Relaxed structures from a DFT study of Si on O's site in BeO (P63mc)

They can include metastable forms and reference structures, such as a clean host or a free molecule. Learned potentials proposed many of the starting structures, and made any amorphous part.

A periodic cell (Be112O111Si, charge +1, atomic moments summing to 0.7 μB), relaxed in r2SCAN:
224
Lattice="-1.3454 11.6517 -4.3705 -9.4179 6.991 4.3705 9.4179 -2.3303 8.741" pbc="T T T"
O -1.347 8.541 -2.72
O -2.746 10.807 -2.717
O 0.055 10.807 -2.718
O -4.123 13.193 -2.716
Be -1.346 10.082 -2.173
Be -3.017 12.241 -2.046
O 0 3.172 -0.627
O -1.349 5.453 -0.541
O -2.693 7.774 -0.539
O 0.001 7.774 -0.536
O -4.048 10.087 -0.531
O -1.347 10.101 -0.528
O 1.356 10.088 -0.533
O -5.398 12.424 -0.531
O -2.745 12.397 -0.479
O -6.723 14.755 -0.538
Be -1.354 3.911 -0.017
Be -2.696 6.226 -0.005
Be 0 6.227 -0.004
Be -4.04 8.537 0.001
Be -1.346 8.541 0.001
Be 1.352 8.538 0.004
Be -2.7 10.841 0.039
Be 0.007 10.841 0.038
Be -5.39 10.871 0.005
Be 2.698 10.87 0.005
Be -6.737 13.206 0
Be -4.07 13.215 0.038
Be -8.067 15.526 -0.007
Be -9.4 17.845 -0.019
Si 0 1.555 1.537
O -5.383 6.214 1.647
O -2.707 6.242 1.647
O 2.708 6.241 1.65
O -6.708 8.551 1.626
O -4.036 8.55 1.649
O 4.04 8.554 1.648
O -8.058 10.889 1.625
O -9.42 13.205 1.646
O -6.724 13.203 1.649
O -1.346 13.204 1.635
O -8.059 15.508 1.646
O -5.379 15.531 1.649
O -4.039 3.888 1.652
O -1.377 3.969 1.654
O 1.376 3.968 1.655
O 0.001 6.238 1.654
O -1.346 8.55 1.652
O 1.35 8.551 1.653
O -5.381 10.877 1.654
O -2.692 10.867 1.668
O -0.003 10.867 1.666
O 2.686 10.878 1.651
O -4.044 13.207 1.666
Be -2.705 3.117 2.198
Be 2.704 3.116 2.198
Be -4.04 5.443 2.183
Be 4.041 5.44 2.184
Be -1.376 5.514 2.189
Be 1.377 5.513 2.19
Be -5.368 7.766 2.178
Be -2.695 7.786 2.187
Be 0.002 7.788 2.189
Be 2.699 7.785 2.187
Be -6.722 10.102 2.176
Be -4.041 10.098 2.194
Be -1.347 10.095 2.202
Be 1.345 10.099 2.193
Be 4.024 10.101 2.179
Be -8.069 12.442 2.178
Be -5.386 12.426 2.194
Be -2.69 12.428 2.188
Be -0.001 12.427 2.187
Be -6.717 14.746 2.185
Be -9.417 14.754 2.183
Be -4.042 14.758 2.196
Be -8.024 17.024 2.187
Be 1.674 0.586 2.322
Be -0.001 3.485 2.325
O -8.015 7.735 3.74
O 4.053 0.774 3.839
O -2.688 3.106 3.843
O 2.687 3.105 3.843
O 5.382 3.108 3.836
O -6.716 5.428 3.828
O -4.031 5.438 3.834
O 4.03 5.434 3.834
O -1.348 5.455 3.84
O 1.349 5.454 3.841
O -5.368 7.765 3.83
O -2.686 7.773 3.836
O 0.001 7.774 3.838
O 2.689 7.772 3.837
O 5.372 7.758 3.829
Be -9.413 8.544 3.771
O -6.735 10.094 3.838
O -4.04 10.099 3.841
O -1.349 10.098 3.844
O 1.341 10.099 3.838
O 4.025 10.098 3.83
O -8.07 12.443 3.83
O -5.386 12.425 3.84
O -2.691 12.428 3.835
O -0.002 12.428 3.835
O -6.722 14.76 3.834
O -4.041 14.755 3.837
O 1.397 0.747 3.887
O 0 3.169 3.891
Be -0.001 1.553 4.351
Be 2.724 1.563 4.408
Be 5.392 1.558 4.372
Be -4.039 3.886 4.37
Be -1.371 3.91 4.409
Be 1.37 3.909 4.409
Be 4.041 3.884 4.37
Be -5.372 6.209 4.364
Be -2.693 6.225 4.375
Be 0 6.228 4.38
Be 2.695 6.223 4.374
Be 5.375 6.204 4.363
Be -6.701 8.54 4.353
Be -4.025 8.547 4.366
Be -1.342 8.549 4.374
Be 1.343 8.548 4.372
Be 4.029 8.543 4.365
Be 6.71 8.525 4.353
Be -8.064 10.901 4.354
Be -5.381 10.876 4.374
Be -2.693 10.877 4.372
Be -0.004 10.876 4.37
Be 2.679 10.875 4.368
Be 5.357 10.872 4.354
Be -6.721 13.215 4.369
Be -4.037 13.201 4.37
Be -1.346 13.202 4.368
Be 1.346 13.2 4.368
Be -5.38 15.536 4.369
Be -2.692 15.521 4.352
O 6.71 -0.768 5.997
O 2.698 1.554 6.036
O 5.383 1.554 6.022
O -1.353 3.889 6.038
O 1.354 3.888 6.038
O 4.035 3.875 6.018
O 6.724 3.886 6.017
O -5.363 6.204 6.022
O -2.685 6.216 6.024
O 0.001 6.214 6.029
O 2.688 6.21 6.024
O 5.365 6.188 6.016
O -6.641 8.531 6.024
O -4.007 8.548 6.016
O -1.337 8.546 6.023
O 1.339 8.544 6.023
O 4.019 8.535 6.022
O -5.379 10.875 6.024
O -2.691 10.878 6.02
O -0.009 10.879 6.019
O 2.661 10.875 6.019
O -4.036 13.202 6.019
O -1.347 13.205 6.02
O 1.345 13.202 6.018
O -2.694 15.517 5.997
Be 6.724 0.783 6.546
Be 8.066 3.121 6.547
Be -4.044 14.748 6.547
Be -1.346 14.751 6.544
Be 4.041 0.776 6.564
Be 0 3.104 6.552
Be 2.698 3.104 6.567
Be 5.382 3.106 6.555
Be -4.022 5.428 6.554
Be -1.344 5.442 6.562
Be 1.345 5.44 6.563
Be 4.028 5.418 6.553
Be 6.723 5.432 6.552
Be 5.334 7.704 6.558
Be -5.301 7.759 6.559
Be -2.673 7.772 6.552
Be 0 7.769 6.555
Be 2.677 7.762 6.552
Be -4.028 10.103 6.556
Be -1.348 10.103 6.551
Be 1.323 10.101 6.551
Be 3.957 10.089 6.559
Be -2.69 12.428 6.553
Be -0.002 12.429 6.553
Be 2.684 12.429 6.553
O 8.02 -1.584 8.114
O 4.041 0.775 8.211
O 6.735 0.775 8.208
O 0 3.101 8.197
O 2.696 3.102 8.207
O 5.385 3.106 8.206
O -4.034 5.434 8.202
O -1.342 5.439 8.216
O 1.343 5.439 8.217
O 4.037 5.43 8.201
O -2.688 7.771 8.199
O 0 7.766 8.214
O 2.689 7.767 8.199
O -1.348 10.105 8.2
O 1.338 10.103 8.2
O -2.691 12.432 8.205
O -0.001 12.432 8.205
O -1.345 14.766 8.207
Be 5.381 1.556 8.742
Be 1.347 3.869 8.721
Be 4.038 3.88 8.739
Be -2.699 6.221 8.724
Be 0 6.215 8.73
Be 2.702 6.216 8.723
Be -1.353 8.556 8.721
Be 1.352 8.554 8.721
Be -2.693 10.879 8.737
Be -0.005 10.879 8.735
Be -1.346 13.203 8.74
O 1.349 3.865 10.366
O 0.001 6.215 10.435
O -1.358 8.56 10.367
Be -1.409 5.401 10.844
Be 1.411 5.399 10.842
Be 0.001 7.843 10.844
Be 2.698 3.095 10.916

A periodic cell (Be112O111Si, charge +3, atomic moments summing to 0.6 μB), relaxed in r2SCAN:
224
Lattice="-1.3454 11.6517 -4.3705 -9.4179 6.991 4.3705 9.4179 -2.3303 8.741" pbc="T T T"
O -1.344 8.566 -2.715
O -0.004 10.894 -2.709
O -2.659 10.976 -2.714
O -3.935 13.187 -2.716
Si -2.243 12.69 -2.629
Be -1.286 10.068 -2.153
Be -3.939 11.707 -1.083
O -0.008 3.104 -0.565
O -4.012 10.198 -0.592
O -5.282 12.401 -0.592
O -1.342 5.432 -0.53
O -2.687 7.781 -0.534
O 0.005 7.761 -0.533
O -1.32 10.091 -0.514
O 1.352 10.095 -0.533
O -6.715 14.758 -0.535
O -2.758 12.39 -0.391
Be -0.033 1.536 -0.272
Be -1.34 3.886 -0.022
Be -2.685 6.206 0.001
Be 0.006 6.208 0.001
Be -4.026 8.483 0.017
Be -1.322 8.512 0.021
Be 1.354 8.535 0.005
Be 0.041 10.855 0.047
Be -6.779 13.248 0.016
Be -8.079 15.547 0
Be -5.488 10.816 0.092
Be -2.548 10.802 0.163
Be -4.029 13.367 0.16
O -6.725 8.549 1.643
O 4.033 8.545 1.65
O -4.035 8.56 1.636
O -8.07 10.877 1.643
O 2.686 10.881 1.649
O -9.412 13.208 1.65
O -6.715 13.2 1.635
O -4.018 3.878 1.656
O -1.331 3.874 1.663
O 1.328 3.865 1.663
O -5.377 6.222 1.651
O -2.688 6.219 1.652
O 0.005 6.212 1.656
O 2.69 6.212 1.653
O -1.339 8.542 1.661
O 1.349 8.544 1.652
O -5.385 10.874 1.662
O -2.677 10.855 1.713
O 0.003 10.871 1.669
O -4.047 13.228 1.71
O -1.344 13.206 1.657
O -8.069 15.537 1.651
O -5.383 15.544 1.657
Be 4.021 10.101 2.143
Be 2.693 3.108 2.205
Be -2.687 3.177 2.218
Be 4.033 5.429 2.182
Be -4.037 5.455 2.189
Be -1.346 5.483 2.196
Be 1.358 5.461 2.193
Be -5.386 7.77 2.19
Be -2.685 7.773 2.196
Be 0.011 7.769 2.194
Be 2.688 7.766 2.178
Be -6.748 10.088 2.206
Be -4.038 10.088 2.228
Be -1.316 10.078 2.242
Be 1.352 10.095 2.19
Be -8.076 12.426 2.189
Be -5.393 12.434 2.226
Be -2.676 12.437 2.232
Be 0.011 12.431 2.205
Be -9.407 14.751 2.188
Be -6.722 14.763 2.192
Be -4.041 14.796 2.233
Be -8.036 17.068 2.193
Be 1.521 0.691 2.303
Be 0.012 3.301 2.305
O 4.036 0.782 3.837
O 2.691 3.107 3.848
O 5.385 3.112 3.838
O -6.732 5.445 3.84
O -4.039 5.449 3.838
O 1.352 5.44 3.841
O 4.036 5.433 3.833
O -1.342 5.45 3.84
O -8.081 7.765 3.806
O -5.391 7.776 3.837
O -2.694 7.776 3.836
O 0.007 7.771 3.84
O 2.696 7.771 3.837
O 5.377 7.753 3.829
O -6.74 10.093 3.844
O -4.044 10.098 3.849
O 1.345 10.101 3.836
O 4.021 10.104 3.829
O -8.073 12.418 3.837
O -5.388 12.422 3.847
O 0.006 12.432 3.843
O -6.727 14.752 3.834
O 1.361 0.768 3.878
O -2.683 3.136 3.856
O 0.001 3.129 3.881
O -1.339 10.095 3.86
O -2.689 12.43 3.851
O -4.042 14.764 3.85
Be 6.719 8.518 4.205
Be -8.07 6.22 4.348
Be 5.386 6.178 4.327
Be 4.028 8.542 4.308
Be 2.662 10.898 4.331
Be 4.044 -0.772 4.37
Be 0.037 1.576 4.4
Be 2.723 1.571 4.407
Be 5.388 1.562 4.365
Be -4.053 3.923 4.389
Be -1.341 3.935 4.418
Be 1.378 3.906 4.408
Be 4.046 3.883 4.372
Be -5.385 6.226 4.37
Be -2.693 6.231 4.378
Be 0.009 6.228 4.379
Be 2.698 6.216 4.366
Be -6.738 8.545 4.365
Be -4.039 8.546 4.379
Be -1.342 8.543 4.383
Be 1.344 8.549 4.367
Be -8.079 10.868 4.366
Be -5.388 10.87 4.386
Be -2.69 10.872 4.386
Be 0.001 10.881 4.38
Be -6.73 13.202 4.377
Be -4.038 13.203 4.379
Be -1.339 13.206 4.376
Be -5.388 15.54 4.368
O 6.707 -0.765 5.989
O 2.695 1.56 6.034
O 5.382 1.564 6.017
O -1.347 3.893 6.04
O 1.355 3.891 6.035
O 4.042 3.888 6.024
O 6.736 3.888 6.022
O -5.385 6.223 6.023
O -2.69 6.222 6.023
O 0.008 6.22 6.025
O 2.705 6.225 6.022
O 5.398 6.197 5.998
O -6.754 8.541 6.031
O -4.041 8.549 6.022
O -1.341 8.548 6.025
O 1.36 8.554 6.023
O 4.072 8.567 6.014
O -5.395 10.867 6.028
O -2.693 10.874 6.025
O 0.005 10.88 6.027
O 2.684 10.9 6
O -4.04 13.196 6.023
O -1.339 13.202 6.021
O 1.353 13.214 6.025
O -2.691 15.515 5.993
Be 5.354 7.669 6.42
Be 3.938 10.126 6.421
Be 6.723 0.794 6.518
Be -2.685 12.422 6.548
Be -4.045 14.743 6.514
Be -1.335 14.748 6.522
Be 4.042 0.787 6.553
Be 0.008 3.116 6.569
Be 2.7 3.111 6.568
Be 5.387 3.11 6.554
Be 8.076 3.108 6.551
Be 1.347 5.442 6.558
Be 4.027 5.419 6.551
Be 6.749 5.418 6.553
Be -4.033 5.45 6.557
Be -1.343 5.456 6.561
Be -5.354 7.77 6.562
Be -2.688 7.778 6.553
Be -0.003 7.773 6.551
Be 2.666 7.756 6.552
Be -4.035 10.101 6.56
Be -1.347 10.102 6.556
Be 1.322 10.102 6.551
Be 0.003 12.432 6.556
Be 2.685 12.46 6.554
O 8 -1.593 8.064
O 4.041 0.787 8.204
O 6.729 0.777 8.195
O 0.005 3.107 8.204
O 2.699 3.116 8.21
O 5.389 3.111 8.211
O -4.041 5.44 8.2
O -1.344 5.444 8.206
O 1.352 5.442 8.204
O 4.052 5.457 8.202
O -2.691 7.776 8.197
O 0.004 7.775 8.2
O 2.688 7.768 8.204
O -1.337 10.103 8.205
O 1.369 10.104 8.201
O -2.682 12.428 8.202
O 0.005 12.434 8.211
O -1.347 14.763 8.197
Be 6.699 -0.766 8.576
Be 2.692 1.564 8.742
Be 5.38 1.563 8.732
Be -1.341 3.879 8.722
Be 1.349 3.882 8.731
Be 4.04 3.879 8.743
Be -2.7 6.226 8.713
Be 0.003 6.221 8.72
Be 2.684 6.198 8.741
Be 1.325 8.55 8.739
Be -1.349 8.552 8.725
Be -2.684 10.871 8.736
Be -0.006 10.881 8.74
Be -1.341 13.2 8.731
O 1.349 3.881 10.381
O -0.002 6.216 10.377
O -1.348 8.552 10.378
Be -1.373 5.424 10.797
Be 2.693 3.113 10.923
Be 1.354 5.426 10.882
Be -0.008 7.785 10.881

A periodic cell (Be112O111Si, charge +6), relaxed in r2SCAN:
224
Lattice="-1.3454 11.6517 -4.3705 -9.4179 6.991 4.3705 9.4179 -2.3303 8.741" pbc="T T T"
O -1.35 8.569 -2.695
O -2.705 10.863 -2.72
O 0.002 10.876 -2.711
O -4.053 13.218 -2.736
Be -2.771 12.388 -2.364
Be -1.354 10.101 -2.306
O -4.112 10.067 -0.577
O 1.404 10.064 -0.567
O -2.707 12.441 -0.592
O -0.008 3.111 -0.532
O -1.348 5.45 -0.536
O -2.69 7.792 -0.523
O -0.008 7.786 -0.519
O -5.394 12.425 -0.543
O -6.736 14.757 -0.538
O -1.355 10.225 -0.396
Be -2.874 10.791 -0.15
Be 0.149 10.777 -0.176
Be -0.002 1.551 -0.097
Be -1.375 3.909 -0.057
Be -2.705 6.212 -0.007
Be -0.009 6.206 -0.026
Be -4.068 8.501 -0.001
Be -1.354 8.486 0.029
Be 1.37 8.5 -0.005
Be -5.441 10.87 -0.014
Be -6.761 13.213 -0.013
Be -4.184 13.266 0.019
Be -8.085 15.527 -0.012
Be -5.437 15.559 0.001
Be -1.369 11.247 1.104
O -1.345 12.959 1.486
O -4.06 3.885 1.643
O -1.371 3.906 1.627
O -5.389 6.208 1.649
O 2.69 6.2 1.649
O -6.731 8.531 1.643
O -4.04 8.534 1.649
O 4.042 8.545 1.646
O -5.379 10.869 1.638
O -2.721 10.877 1.629
O 2.683 10.867 1.646
O -9.433 13.224 1.65
O -6.732 13.208 1.641
O -4.06 13.21 1.637
O -8.073 15.528 1.646
O -5.381 15.533 1.648
O -0.003 1.566 1.659
O -2.697 6.206 1.651
O 0.016 6.185 1.654
O -1.343 8.488 1.679
O 1.347 8.525 1.657
O -0.029 10.835 1.673
O -8.08 10.875 1.726
Be 1.391 0.763 2.017
Be -6.694 10.059 2.123
Be -8.09 12.494 2.126
Be -8.028 17.054 2.128
Be -0.333 2.98 2.153
Be -2.781 3.114 2.161
Be -4.058 5.433 2.179
Be 4.053 5.439 2.203
Be -1.374 5.46 2.19
Be -5.394 7.742 2.178
Be -2.734 7.724 2.207
Be 0.007 7.747 2.203
Be 2.737 7.799 2.19
Be -4.097 10.04 2.206
Be 1.44 10.035 2.226
Be 4.057 10.095 2.184
Be -5.433 12.418 2.19
Be -9.424 14.768 2.179
Be -6.729 14.759 2.181
Be -4.069 14.771 2.215
Be 3.051 2.916 2.302
Be 1.363 5.81 2.308
Be -2.879 12.416 2.284
Be 0.162 12.413 2.301
Be -1.234 9.809 2.439
O 0.008 3.122 3.747
O 1.366 0.779 3.79
O 4.042 0.769 3.827
O -2.699 3.114 3.828
O 2.694 3.097 3.816
O 5.381 3.106 3.835
O -6.73 5.436 3.837
O -4.042 5.438 3.832
O -1.354 5.443 3.838
O 1.349 5.436 3.815
O 4.037 5.435 3.839
O -8.073 7.772 3.847
O -5.383 7.772 3.832
O -2.697 7.767 3.849
O -0.003 7.752 3.843
O 2.687 7.763 3.829
O 5.375 7.767 3.835
O -6.725 10.099 3.819
O -4.035 10.099 3.831
O 1.338 10.09 3.835
O 4.028 10.1 3.828
Be -8.073 10.881 3.769
O -8.077 12.437 3.824
O -5.385 12.42 3.834
O -2.697 12.421 3.831
O -0.003 12.42 3.842
O -6.722 14.741 3.837
O -4.036 14.749 3.836
O -1.339 10.064 3.917
Si 0.003 1.579 4.235
Be -8.067 6.195 4.32
Be -5.386 6.213 4.349
Be -6.714 8.547 4.318
Be 6.716 8.528 4.317
Be 4.092 -0.793 4.373
Be 2.82 1.574 4.416
Be 5.417 1.555 4.38
Be 4.104 3.922 4.405
Be -1.494 3.991 4.416
Be 1.458 3.97 4.386
Be -2.728 6.231 4.38
Be -0.03 6.226 4.41
Be 2.743 6.246 4.4
Be 5.395 6.215 4.366
Be -4.041 8.54 4.376
Be 1.348 8.539 4.397
Be 4.034 8.554 4.361
Be -5.382 10.88 4.358
Be -2.705 10.866 4.411
Be 0.023 10.868 4.436
Be 2.693 10.877 4.382
Be -6.72 13.198 4.355
Be -4.056 13.213 4.399
Be -1.349 13.205 4.392
Be -5.377 15.532 4.369
Be -2.712 15.538 4.395
Be -1.356 8.491 4.454
O 6.727 -0.779 6.023
O 2.695 1.543 6.013
O 5.377 1.552 6.018
O -1.343 3.869 6.007
O 1.336 3.865 5.987
O 4.026 3.877 6.019
O 6.72 3.893 6.026
O -5.373 6.208 6.008
O -2.694 6.211 6.022
O -0.001 6.205 6.03
O 2.688 6.213 6.021
O 5.371 6.203 6.014
O -4.036 8.547 6.028
O 1.336 8.54 6.03
O 4.019 8.546 6.01
O -6.719 8.561 6.005
O -5.383 10.871 6.019
O -2.684 10.878 6.028
O 0.003 10.874 6.042
O 2.678 10.872 6.023
O -4.044 13.197 6.025
O -1.351 13.204 6.013
O 1.335 13.203 6.024
O -2.694 15.528 6.024
O -1.345 8.528 6.056
Be 6.721 0.777 6.545
Be 8.059 3.12 6.543
Be -5.323 7.712 6.543
Be 5.322 7.732 6.5
Be 3.997 10.091 6.536
Be 4.085 0.762 6.578
Be 2.715 3.117 6.588
Be 5.39 3.107 6.563
Be -4.027 5.428 6.558
Be 4.036 5.431 6.564
Be 6.717 5.437 6.554
Be -1.365 5.486 6.582
Be 1.359 5.484 6.574
Be -2.687 7.762 6.579
Be 0.003 7.774 6.588
Be 2.674 7.775 6.56
Be -3.967 10.093 6.568
Be -1.335 10.097 6.579
Be 1.339 10.095 6.573
Be -2.686 12.434 6.569
Be -0.006 12.432 6.568
Be 2.666 12.426 6.554
Be -4.034 14.753 6.557
Be -1.347 14.752 6.551
Be -0.002 3.375 6.661
O 8.069 -1.551 8.216
O 4.029 0.773 8.204
O 6.721 0.784 8.198
O -0.002 3.1 8.188
O 2.683 3.098 8.203
O 5.378 3.11 8.205
O -4.023 5.43 8.204
O -1.345 5.426 8.205
O 1.34 5.422 8.199
O 4.025 5.423 8.204
O -2.692 7.761 8.213
O -0.002 7.761 8.232
O 2.663 7.763 8.217
O -1.352 10.097 8.214
O 1.334 10.09 8.226
O -2.69 12.431 8.211
O -0.01 12.432 8.211
O -1.348 14.759 8.21
Be 6.701 -0.764 8.698
Be 5.371 1.561 8.731
Be 4.034 3.876 8.745
Be -2.684 6.212 8.748
Be -0.003 6.204 8.742
Be 2.683 6.199 8.733
Be -1.353 8.549 8.739
Be 1.327 8.543 8.739
Be -2.678 10.882 8.749
Be -0.017 10.882 8.734
Be -1.348 13.198 8.731
Be 2.709 1.562 8.774
Be 1.362 3.883 8.765
O 1.341 3.879 10.394
O -0.006 6.202 10.395
O -1.358 8.551 10.391
Be 2.688 3.099 10.926
Be -1.356 5.426 10.912
Be 1.342 5.424 10.907
Be -0.061 7.742 10.855

A periodic cell (Be52O51Si, charge +6), relaxed in r2SCAN:
104
Lattice="6.7271 6.991 0 -2.6908 9.3213 0 4.0363 2.3303 8.741" pbc="T T T"
Be -0.028 6.233 0.01
Be 2.695 6.218 0.015
Be 5.378 6.208 0.024
Be 1.342 8.522 0.011
Be 4.03 8.547 0.014
Be 2.709 10.876 0.02
Be 4.035 13.204 0.03
Be -1.361 8.513 0.091
Be 5.351 10.896 0.082
Be 1.406 13.227 0.075
Si 1.522 2.436 0.616
O 0.002 6.186 1.665
O 2.687 6.192 1.687
O 5.358 6.216 1.721
O -1.36 8.529 1.726
O 4.035 8.541 1.672
O 1.314 8.556 1.662
O 2.673 10.878 1.689
O 5.37 10.884 1.712
O 4.009 13.212 1.724
O 1.334 3.686 1.758
O 4.015 3.86 1.77
O -0.186 10.962 1.759
Be 4.006 5.417 2.197
Be 1.351 5.524 2.202
Be 0.024 7.708 2.22
Be 2.639 7.779 2.194
Be 1.436 10.046 2.211
Be 4.026 10.088 2.223
Be 2.702 12.407 2.193
Be 5.351 12.475 2.212
Be 4.017 14.755 2.232
Be 5.052 7.604 2.33
Be 2.76 3.136 2.445
Be -1.034 9.826 2.449
Be 6.646 10.501 2.439
O 1.333 5.409 3.821
O 2.67 7.776 3.836
O 5.379 7.769 3.849
O 1.305 10.09 3.831
O 8.066 7.741 3.905
O -0.004 7.754 3.859
O 4.016 10.085 3.851
O 6.705 10.095 3.89
O 5.382 12.415 3.873
O 4.036 14.752 3.929
O 2.688 3.103 3.982
O 4.039 5.441 4.027
O 2.687 12.427 4.052
Be 3.992 3.866 4.344
Be 5.434 6.255 4.34
Be 4.103 13.206 4.294
Be 2.584 6.276 4.362
Be 1.324 8.532 4.415
Be 3.986 8.563 4.402
Be 6.735 8.553 4.401
Be 2.667 10.75 4.372
Be 5.327 10.851 4.432
Be 6.736 13.203 4.393
Be 5.418 15.503 4.441
Be 1.318 3.903 4.46
Be 0.003 10.843 4.469
Be 3.973 5.471 5.912
Be 2.683 12.362 5.885
O 2.664 6.237 6.02
O 4.003 8.572 6.023
O 6.748 8.556 6.025
O 2.661 10.842 6.028
O 5.371 10.839 6.038
O 6.768 13.205 6.028
O 1.336 8.548 6.06
O 9.399 8.505 6.068
O 8.043 10.888 6.059
O 5.389 15.516 6.066
O 4.025 3.885 6.168
O 5.37 6.232 6.155
O 4.044 13.174 6.172
Be 4.091 14.773 6.367
Be 5.372 8.008 6.511
Be 9.244 9.994 6.548
Be 5.585 12.316 6.511
Be 8.065 7.745 6.611
Be 2.669 7.787 6.593
Be 1.331 10.075 6.62
Be 4.001 10.112 6.598
Be 6.721 10.094 6.603
Be 8.093 12.438 6.61
Be 6.758 14.749 6.604
Be 5.261 6.371 7.802
Be 4.109 13.008 7.805
Be 3.96 3.838 7.857
O 5.362 7.839 8.146
O 6.668 5.403 8.249
O 2.697 7.747 8.245
O 3.998 10.137 8.239
O 6.727 10.088 8.24
O 9.389 10.073 8.185
O 5.442 12.388 8.154
O 8.058 7.737 8.263
O 8.113 12.429 8.251
O 6.713 14.755 8.261
O 8.076 17.109 8.273
O 4.17 5.345 8.453
O 2.672 12.592 8.464

A periodic cell (Be52O51Si, charge +6), relaxed in r2SCAN:
104
Lattice="6.7271 6.991 0 -2.6908 9.3213 0 4.0363 2.3303 8.741" pbc="T T T"
Be 1.331 3.849 0.032
Be -0.049 6.242 0.026
Be -1.319 8.572 0.017
Be 0.017 10.905 0.028
Be 2.697 10.913 0.023
Be 5.384 10.908 0.019
Be 4.034 13.229 0.022
Be 1.32 8.624 0.078
Be 1.366 13.169 0.094
Si 4.175 7.091 0.688
O 2.804 6.302 1.587
O 1.359 3.914 1.721
O 4.026 3.887 1.741
O 0.019 6.237 1.679
O -1.363 8.593 1.673
O 1.348 8.585 1.704
O 0 10.907 1.721
O 2.731 10.887 1.675
O 5.397 10.877 1.672
O 4.026 13.267 1.671
O 5.285 6.337 1.779
O 4.087 8.436 1.767
Be 2.69 3.113 2.228
Be 1.32 5.486 2.22
Be 0.004 7.76 2.22
Be 1.413 10.146 2.227
Be 4.058 10.162 2.221
Be 2.732 12.437 2.228
Be 5.353 12.504 2.211
Be 4.072 14.771 2.226
Be 2.579 7.872 2.346
Be -1.019 9.932 2.346
Be 6.722 10.496 2.344
Be 4.044 5.322 2.356
Be 5.143 7.655 2.601
O 1.371 5.484 3.847
O 4.056 10.107 3.849
O 5.392 12.45 3.848
O 4.053 5.454 3.914
O -0.008 7.805 3.851
O 2.7 7.794 3.891
O 8.085 7.795 3.869
O 1.362 10.119 3.878
O 6.744 10.136 3.865
O 2.717 12.453 3.874
O 4.034 14.791 3.86
O 5.411 7.805 4.016
O 2.7 3.13 4.096
Be 4.155 3.931 4.41
Be 1.306 3.984 4.366
Be 2.709 6.26 4.423
Be 1.333 8.55 4.416
Be 6.754 8.586 4.412
Be 0.041 10.816 4.37
Be 2.729 10.901 4.382
Be 5.342 10.928 4.414
Be 4.066 13.23 4.404
Be 6.704 13.26 4.385
Be 5.372 15.512 4.419
Be 5.428 6.195 4.49
Be 4.003 8.62 4.491
Be 2.721 3.141 5.874
O 2.721 6.266 6.034
O 1.358 8.541 6.036
O 2.754 10.896 6.019
O 6.714 13.274 6.02
O 4.062 3.9 6.143
O 5.394 6.219 6.082
O 4.032 8.587 6.085
O 6.724 8.57 6.063
O 5.406 10.904 6.06
O 4.066 13.236 6.054
O 5.369 15.575 6.065
O 9.431 8.546 6.156
O 8.069 10.925 6.15
Be 7.997 7.75 6.467
Be 1.553 10.014 6.506
Be 6.663 10.086 6.462
Be 8.068 12.686 6.513
Be 4.043 5.524 6.568
Be 2.704 7.804 6.611
Be 5.325 7.758 6.554
Be 4.077 10.128 6.614
Be 2.798 12.412 6.55
Be 5.402 12.476 6.591
Be 4.046 14.764 6.618
Be 6.717 14.809 6.596
Be 9.573 8.53 7.805
Be 8.128 11.043 7.805
O 8.084 12.518 8.148
O 8.151 17.099 8.146
Be 4.065 3.894 8.175
O 4.023 5.431 8.242
O 5.301 7.727 8.211
O 2.681 7.789 8.249
O 2.71 12.445 8.229
O 6.714 14.814 8.247
O 6.741 5.478 8.278
O 8.102 7.926 8.313
O 4.088 10.128 8.259
O 6.869 10.073 8.302
O 9.373 10.083 8.347
O 5.402 12.452 8.25
Be 6.525 8.45 8.597
